Crystal record: MgZn3Mo4O16 (C2)

MgZn3Mo4O16 was modelled from ZnMoO4 (P2/c) by replacing 25% of the Zn by Mg in an ordered pattern.

We optimised the atoms and lattice with plane-wave HSE06 in VASP, keeping the symmetry. For comparison we relaxed it with r2SCAN (VASP) and the machine-learned potential PET-OMAD-S.

Computing times, on virtual CPUs of a shared Intel Xeon server
Method | k-points | One run
HSE06 (VASP) | 2×2×2 | 12 min on 16 CPUs
r2SCAN (VASP) | 4×4×4 | 3.6 min on 12 CPUs
HLE17 (VASP) | 4×4×4 | 7.3 min on 6 CPUs
B3PW91 (VASP) | 2×2×2 | 6.5 min on 16 CPUs
PET-OMAD-S | n/a | under 1 s on 1 CPU
One run is the wall time to compute the 24-atom cell from scratch, at fixed geometry with those k-points, plus any analysis of its bands, orbitals and charges, which differs between methods. Semilocal runs correct the energies, forces and stresses of HSE06 (VASP) for a coarse k-mesh, and a single run's time leaves them out.

The HSE06 k-mesh is coarse, which can put its gap about 0.1 eV off.

The crystal is monoclinic, C2 (No. 5), with a = 9.403 Å, b = 11.500 Å, c = 6.752 Å, β = 133.8°. Its sites are O 4c (0.050, 0.0621, 0.347), 4c (0.049, 0.5608, 0.346), 4c (0.197, 0.6866, 0.149), 4c (0.201, 0.1886, 0.154), 4c (0.239, 0.4281, 0.192), 4c (0.238, 0.9266, 0.192), 4c (0.012, 0.8225, 0.309), 4c (0.010, 0.3219, 0.307); Mg 2a (0, 0.5357, 0); Zn 2a (0, 0.0285, 0), 4c (0.249, 0.2208, 0.500); Mo 4c (0.251, 0.2809, 0.002), 2b (0, 0.9692, 1/2), 2b (0, 0.4688, 1/2). Mg has 6 O at 2.06 to 2.21 Å; Zn has 6 O at 2.01 to 2.31 Å; Mo has 6 O at 1.75 to 2.18 Å.

Band gap (eV): HSE06 gives 3.80, r2SCAN gives 2.62
Formation energy (eV/atom): HSE06 gives −1.957, r2SCAN gives −2.154
Volume per atom (Å³): HSE06 gives 10.97, r2SCAN gives 10.92, PET-OMAD-S gives 10.86
Bulk modulus (GPa): PET-OMAD-S gives 142
Harmonic-mean electron mass (m_e): r2SCAN gives 1.324

In HSE06 the conduction edge is mainly Mo d.

At 0 K, PET-OMAD-S finds no imaginary vibration at the zone centre.